Relaxed structures: AgInSe2

In AgInSe2, one Ag atom in 7 was replaced by Mn, Cu or Pt. All runs used one cell of 28 atoms, in which the atoms and the lattice relaxed.

Mn substituting for Ag in AgInSe2 (R-3m), 1 in 7, spin-polarized, relaxed in PBEsol:
{"group": "R-3", "cell": {"a": 10.429, "c": 19.282}, "sites": [["Ag", "18f", 0.047, 0.2378, 0.6661], ["In", "3b", 0, 0, 0.5], ["In", "18f", 0.0493, 0.2378, 0.1667], ["Mn", "3a", 0, 0, 0], ["Se", "6c", 0, 0, 0.2511], ["Se", "18f", 0.0485, 0.2311, 0.9198], ["Se", "18f", 0.0487, 0.2394, 0.417]]}

Mn substituting for Ag in AgInSe2 (R-3m), 1 in 7, spin-polarized, relaxed in r2SCAN:
{"group": "R-3", "cell": {"a": 10.506, "c": 19.741}, "sites": [["Ag", "18f", 0.0457, 0.2362, 0.6662], ["In", "3b", 0, 0, 0.5], ["In", "18f", 0.0498, 0.2377, 0.166], ["Mn", "3a", 0, 0, 0], ["Se", "6c", 0, 0, 0.2472], ["Se", "18f", 0.049, 0.2398, 0.4201], ["Se", "18f", 0.0494, 0.233, 0.9169]]}

Cu substituting for Ag in AgInSe2 (R-3m), 1 in 7, relaxed in PBEsol:
{"group": "R-3", "cell": {"a": 10.402, "c": 19.157}, "sites": [["Ag", "18f", 0.0496, 0.2403, 0.6664], ["Cu", "3a", 0, 0, 0], ["In", "3b", 0, 0, 0.5], ["In", "18f", 0.044, 0.2376, 0.1679], ["Se", "6c", 0, 0, 0.2522], ["Se", "18f", 0.0451, 0.2279, 0.9198], ["Se", "18f", 0.0495, 0.2394, 0.4165]]}

Cu substituting for Ag in AgInSe2 (R-3m), 1 in 7, relaxed in r2SCAN:
{"group": "R-3", "cell": {"a": 10.474, "c": 19.651}, "sites": [["Ag", "18f", 0.0493, 0.2398, 0.6664], ["Cu", "3a", 0, 0, 0], ["In", "3b", 0, 0, 0.5], ["In", "18f", 0.0447, 0.2373, 0.1675], ["Se", "6c", 0, 0, 0.2482], ["Se", "18f", 0.0464, 0.2298, 0.916], ["Se", "18f", 0.0496, 0.2397, 0.4202]]}

Pt substituting for Ag in AgInSe2 (R-3m), 1 in 7, relaxed in PBEsol:
{"group": "R-3", "cell": {"a": 10.453, "c": 19.187}, "sites": [["Ag", "18f", 0.0453, 0.236, 0.6659], ["In", "3b", 0, 0, 0.5], ["In", "18f", 0.0512, 0.2374, 0.166], ["Pt", "3a", 0, 0, 0], ["Se", "6c", 0, 0, 0.2542], ["Se", "18f", 0.0445, 0.222, 0.924], ["Se", "18f", 0.0498, 0.2404, 0.4165]]}

Pt substituting for Ag in AgInSe2 (R-3m), 1 in 7, relaxed in r2SCAN:
{"group": "R-3", "cell": {"a": 10.534, "c": 19.519}, "sites": [["Ag", "18f", 0.0447, 0.8091, 0.6658], ["In", "3b", 0, 0, 0.5], ["In", "18f", 0.0508, 0.8139, 0.1659], ["Pt", "3a", 0, 0, 0], ["Se", "6c", 0, 0, 0.2508], ["Se", "18f", 0.0463, 0.8239, 0.9211], ["Se", "18f", 0.0499, 0.8093, 0.4196]]}
